Relaxed structures: Sc2S

Films of Sc2S were cut with (100), (110) or (101) faces. Each has the bulk's composition, and bare surfaces. The in-plane lattice was held at the bulk's, and all atoms relaxed.

The (100) surface of Sc2S (P4/nmm), 10.8 Å film, relaxed in r2SCAN:
18
Lattice="3.662 0 0 0 9.175 0 0 0 21.9924" pbc="T T F"
S 1.831 3.432 6.323
Sc 1.831 0.904 6.522
Sc 1.831 6.017 6.64
Sc 0 3.247 8.155
S 0 5.803 8.292
Sc 0 8.341 8.31
S 1.831 3.379 10.047
Sc 1.831 0.87 10.076
Sc 1.831 5.926 10.073
Sc 0 3.249 11.919
S 0 5.796 11.946
Sc 0 8.305 11.916
Sc 1.831 0.834 13.682
S 1.831 3.372 13.7
Sc 1.831 5.928 13.837
Sc 0 3.158 15.352
Sc 0 8.271 15.47
S 0 5.743 15.669

The (100) surface of Sc2S (P4/nmm), 10.8 Å film, relaxed in PBEsol:
18
Lattice="3.5969 0 0 0 9.2804 0 0 0 21.9924" pbc="T T F"
S 1.798 3.468 6.383
Sc 1.798 0.983 6.699
Sc 1.798 6.005 6.684
Sc 0 3.39 8.21
S 0 5.885 8.326
Sc 0 8.375 8.412
Sc 1.798 0.922 10.093
S 1.798 3.4 10.064
Sc 1.798 5.899 10.086
Sc 0 3.381 11.907
S 0 5.88 11.929
Sc 0 8.358 11.9
Sc 1.798 0.905 13.58
S 1.798 3.396 13.666
Sc 1.798 5.891 13.782
Sc 0 3.276 15.309
Sc 0 8.297 15.294
S 0 5.812 15.61

The (110) surface of Sc2S (P4/nmm), 10.2 Å film, relaxed in r2SCAN:
24
Lattice="9.175 0 0 0 5.1788 0 0 0 20.6303" pbc="T T F"
S 3.368 1.295 6.26
S 5.807 3.884 6.26
Sc 5.921 1.295 6.595
Sc 3.254 3.884 6.595
Sc 0.889 1.295 6.671
Sc 8.286 3.884 6.671
Sc 3.23 1.295 9.009
Sc 8.29 1.295 8.992
Sc 0.885 3.884 8.992
Sc 5.945 3.884 9.009
S 5.773 1.295 9.062
S 3.402 3.884 9.062
Sc 0.885 1.295 11.638
S 3.402 1.295 11.568
Sc 5.945 1.295 11.621
Sc 3.23 3.884 11.621
S 5.773 3.884 11.568
Sc 8.29 3.884 11.638
Sc 3.254 1.295 14.036
Sc 8.286 1.295 13.959
Sc 0.889 3.884 13.959
Sc 5.921 3.884 14.036
S 5.807 1.295 14.37
S 3.368 3.884 14.37

The (110) surface of Sc2S (P4/nmm), 10.2 Å film, relaxed in PBEsol:
24
Lattice="9.2804 0 0 0 5.0868 0 0 0 20.6303" pbc="T T F"
S 3.398 1.272 6.308
S 5.882 3.815 6.308
Sc 5.919 1.272 6.655
Sc 3.361 3.815 6.655
Sc 0.947 1.272 6.813
Sc 8.333 3.815 6.813
Sc 3.367 1.272 9.005
Sc 8.337 1.272 9.033
Sc 0.944 3.815 9.033
Sc 5.913 3.815 9.005
S 5.852 1.272 9.098
S 3.429 3.815 9.098
S 3.429 1.272 11.532
S 5.852 3.815 11.532
Sc 0.944 1.272 11.597
Sc 5.913 1.272 11.625
Sc 3.367 3.815 11.625
Sc 8.337 3.815 11.597
Sc 8.333 1.272 13.817
Sc 0.947 3.815 13.817
Sc 3.361 1.272 13.975
Sc 5.919 3.815 13.975
S 5.882 1.272 14.322
S 3.398 3.815 14.322

The (101) surface of Sc2S (P4/nmm), 10.1 Å film, relaxed in r2SCAN:
18
Lattice="9.8783 0 0 0 3.662 0 0 0 22.3057" pbc="T T F"
Sc 3.043 1.831 6.601
Sc 0.315 0 7.169
S 5.472 1.831 7.28
S 2.576 0 8.22
Sc 7.752 1.831 8.299
Sc 4.95 0 9.046
Sc 1.768 1.831 9.792
Sc 8.733 0 10.569
S 4.17 1.831 10.748
S 1.193 0 11.558
Sc 6.508 1.831 11.737
Sc 3.595 0 12.514
Sc 0.412 1.831 13.26
Sc 7.488 0 14.006
S 2.786 1.831 14.086
S 9.769 0 15.026
Sc 5.047 1.831 15.137
Sc 2.32 0 15.704

The (101) surface of Sc2S (P4/nmm), 10.1 Å film, relaxed in PBEsol:
18
Lattice="9.9531 0 0 0 3.5969 0 0 0 22.3057" pbc="T T F"
Sc 3.003 1.798 6.661
S 5.423 1.798 7.282
Sc 0.205 0 7.352
S 2.499 0 8.239
Sc 7.644 1.798 8.396
Sc 4.84 0 9.018
Sc 1.843 1.798 9.855
Sc 8.827 0 10.607
S 4.208 1.798 10.743
S 1.195 0 11.562
Sc 6.529 1.798 11.699
Sc 3.56 0 12.451
Sc 0.563 1.798 13.288
Sc 7.712 0 13.909
S 2.904 1.798 14.066
S 9.934 0 15.024
Sc 5.198 1.798 14.954
Sc 2.4 0 15.645
